Relaxed structures: MgGeO3

A uniaxial stress strained MgGeO3 along [100]. Positive strain is tensile. Indices refer to the conventional cell of the ordered crystal (Cm). The atoms and the rest of the lattice relaxed, so that the only stress is the imposed one.

MgGeO3 (Cm), -0.5% uniaxial strain along [100], relaxed in r2SCAN (VASP) (doubtful: the result may have an error that comes from the set-up or the analysis):
{"group": "Cm", "cell": {"a": 12.344, "b": 2.973, "c": 6.014, "beta": 104.04}, "sites": [["Ge", "2a", 0.167, 0.5, 0.3256], ["Ge", "2a", 0.4044, 0.5, 0.1946], ["Mg", "2a", 0.096, 0, 0.7941], ["Mg", "2a", 0.3518, 0, 0.6948], ["O", "2a", 0.0061, 0.5, 0.7427], ["O", "2a", 0.1551, 0, 0.1314], ["O", "2a", 0.1764, 0, 0.5399], ["O", "2a", 0.3259, 0.5, 0.4065], ["O", "2a", 0.326, 0.5, 0.9164], ["O", "2a", 0.4913, 0, 0.254]]}

MgGeO3 (Cm), -0.5% uniaxial strain along [100], relaxed in PBEsol (VASP) (doubtful: the result may have an error that comes from the set-up or the analysis):
{"group": "Cm", "cell": {"a": 12.386, "b": 2.98, "c": 6.03, "beta": 104.06}, "sites": [["Ge", "2a", 0.1672, 0.5, 0.3253], ["Ge", "2a", 0.4039, 0.5, 0.1941], ["Mg", "2a", 0.0964, 0, 0.7938], ["Mg", "2a", 0.3522, 0, 0.695], ["O", "2a", 0.0063, 0.5, 0.7426], ["O", "2a", 0.155, 0, 0.1313], ["O", "2a", 0.177, 0, 0.5404], ["O", "2a", 0.3249, 0.5, 0.9163], ["O", "2a", 0.3262, 0.5, 0.4074], ["O", "2a", 0.491, 0, 0.2539]]}

MgGeO3 (Cm), +0.5% uniaxial strain along [100], relaxed in r2SCAN (VASP) (doubtful: the result may have an error that comes from the set-up or the analysis):
{"group": "Cm", "cell": {"a": 12.468, "b": 2.967, "c": 5.994, "beta": 104.09}, "sites": [["Ge", "2a", 0.0951, 0, 0.8027], ["Ge", "2a", 0.3324, 0, 0.6746], ["Mg", "2a", 0.1478, 0.5, 0.3038], ["Mg", "2a", 0.4055, 0.5, 0.2083], ["O", "2a", 0.0086, 0.5, 0.7452], ["O", "2a", 0.1725, 0, 0.0822], ["O", "2a", 0.1747, 0, 0.5933], ["O", "2a", 0.3232, 0.5, 0.4594], ["O", "2a", 0.3452, 0.5, 0.87], ["O", "2a", 0.4949, 0, 0.2605]]}

MgGeO3 (Cm), +0.5% uniaxial strain along [100], relaxed in PBEsol (VASP) (doubtful: the result may have an error that comes from the set-up or the analysis):
{"group": "Cm", "cell": {"a": 12.511, "b": 2.974, "c": 6.007, "beta": 104.01}, "sites": [["Ge", "2a", 0.0954, 0, 0.8039], ["Ge", "2a", 0.3318, 0, 0.6747], ["Mg", "2a", 0.1477, 0.5, 0.3038], ["Mg", "2a", 0.4055, 0.5, 0.2085], ["O", "2a", 0.0089, 0.5, 0.7455], ["O", "2a", 0.1737, 0, 0.0824], ["O", "2a", 0.1744, 0, 0.5926], ["O", "2a", 0.3225, 0.5, 0.4587], ["O", "2a", 0.3452, 0.5, 0.8701], ["O", "2a", 0.495, 0, 0.2599]]}

MgGeO3 (Cm), +1% uniaxial strain along [100], relaxed in r2SCAN (VASP) (doubtful: the result may have an error that comes from the set-up or the analysis):
{"group": "Cm", "cell": {"a": 12.53, "b": 2.965, "c": 5.983, "beta": 104.05}, "sites": [["Ge", "2a", 0.0947, 0, 0.8018], ["Ge", "2a", 0.3319, 0, 0.6746], ["Mg", "2a", 0.1478, 0.5, 0.3033], ["Mg", "2a", 0.4064, 0.5, 0.2094], ["O", "2a", 0.0086, 0.5, 0.7449], ["O", "2a", 0.1719, 0, 0.0816], ["O", "2a", 0.175, 0, 0.5933], ["O", "2a", 0.323, 0.5, 0.4589], ["O", "2a", 0.3453, 0.5, 0.8706], ["O", "2a", 0.4955, 0, 0.2616]]}

MgGeO3 (Cm), +1% uniaxial strain along [100], relaxed in PBEsol (VASP) (doubtful: the result may have an error that comes from the set-up or the analysis):
{"group": "Cm", "cell": {"a": 12.573, "b": 2.972, "c": 5.996, "beta": 103.98}, "sites": [["Ge", "2a", 0.0951, 0, 0.8029], ["Ge", "2a", 0.3313, 0, 0.6747], ["Mg", "2a", 0.1476, 0.5, 0.3032], ["Mg", "2a", 0.4063, 0.5, 0.2096], ["O", "2a", 0.0089, 0.5, 0.7452], ["O", "2a", 0.1731, 0, 0.0818], ["O", "2a", 0.1746, 0, 0.5925], ["O", "2a", 0.3223, 0.5, 0.4582], ["O", "2a", 0.3452, 0.5, 0.8707], ["O", "2a", 0.4955, 0, 0.2611]]}

MgGeO3 (Cm), +1% uniaxial strain along [100], other dimensions held, relaxed in r2SCAN (VASP) (doubtful: the result may have an error that comes from the set-up or the analysis):
{"group": "Cm", "cell": {"a": 12.53, "b": 2.97, "c": 6.009, "beta": 104.23}, "sites": [["Ge", "2a", 0.1679, 0.5, 0.3255], ["Ge", "2a", 0.4049, 0.5, 0.1981], ["Mg", "2a", 0.0941, 0, 0.7909], ["Mg", "2a", 0.3526, 0, 0.697], ["O", "2a", 0.005, 0.5, 0.7384], ["O", "2a", 0.1542, 0, 0.13], ["O", "2a", 0.1771, 0, 0.5407], ["O", "2a", 0.325, 0.5, 0.406], ["O", "2a", 0.3283, 0.5, 0.9182], ["O", "2a", 0.4909, 0, 0.2551]]}

MgGeO3 (Cm), +1% uniaxial strain along [100], other dimensions held, relaxed in PBEsol (VASP) (doubtful: the result may have an error that comes from the set-up or the analysis):
{"group": "Cm", "cell": {"a": 12.573, "b": 2.977, "c": 6.023, "beta": 104.18}, "sites": [["Ge", "2a", 0.0954, 0, 0.8029], ["Ge", "2a", 0.3315, 0, 0.6746], ["Mg", "2a", 0.1473, 0.5, 0.3029], ["Mg", "2a", 0.4058, 0.5, 0.2094], ["O", "2a", 0.0093, 0.5, 0.7451], ["O", "2a", 0.173, 0, 0.082], ["O", "2a", 0.1747, 0, 0.5932], ["O", "2a", 0.3222, 0.5, 0.4586], ["O", "2a", 0.3458, 0.5, 0.8701], ["O", "2a", 0.495, 0, 0.2612]]}
